Relaxed structures: EuZn2Ge2

Shear strain was applied to EuZn2Ge2 between [110] and [001]. The strain is the decrease of the right angle between them, in hundredths of a radian. Indices refer to the conventional cell of the ordered crystal (P4/nmm). Only the atoms relaxed in the strained cells.

EuZn2Ge2 (P4/nmm), +1.5% shear strain between [110] and [001], spin-polarized, relaxed in PBE (VASP):
{"group": "C2/m", "cell": {"a": 6.146, "b": 6.146, "c": 10.608, "beta": 90.86}, "sites": [["Eu", "4i", 0.2492, 0.5, 0.2506], ["Ge", "4g", 0, 0.2533, 0], ["Ge", "4i", 0.2474, 0.5, 0.6353], ["Zn", "4h", 0, 0.2466, 0.5], ["Zn", "4i", 0.2475, 0, 0.1335]]}

EuZn2Ge2 (P4/nmm), +3% shear strain between [110] and [001], spin-polarized, relaxed in PBE (VASP):
{"group": "C2/m", "cell": {"a": 6.147, "b": 6.146, "c": 10.609, "beta": 91.72}, "sites": [["Eu", "4i", 0.2485, 0.5, 0.2507], ["Ge", "4g", 0, 0.2562, 0], ["Ge", "4i", 0.2453, 0.5, 0.6352], ["Zn", "4h", 0, 0.2437, 0.5], ["Zn", "4i", 0.2454, 0, 0.1335]]}

EuZn2Ge2 (P4/nmm), +4.5% shear strain between [110] and [001], spin-polarized, relaxed in PBE (VASP):
{"group": "C2/m", "cell": {"a": 6.148, "b": 6.146, "c": 10.61, "beta": 92.58}, "sites": [["Eu", "4i", 0.2473, 0.5, 0.2509], ["Ge", "4g", 0, 0.2589, 0], ["Ge", "4i", 0.2445, 0.5, 0.6351], ["Zn", "4h", 0, 0.2415, 0.5], ["Zn", "4i", 0.2432, 0, 0.1336]]}
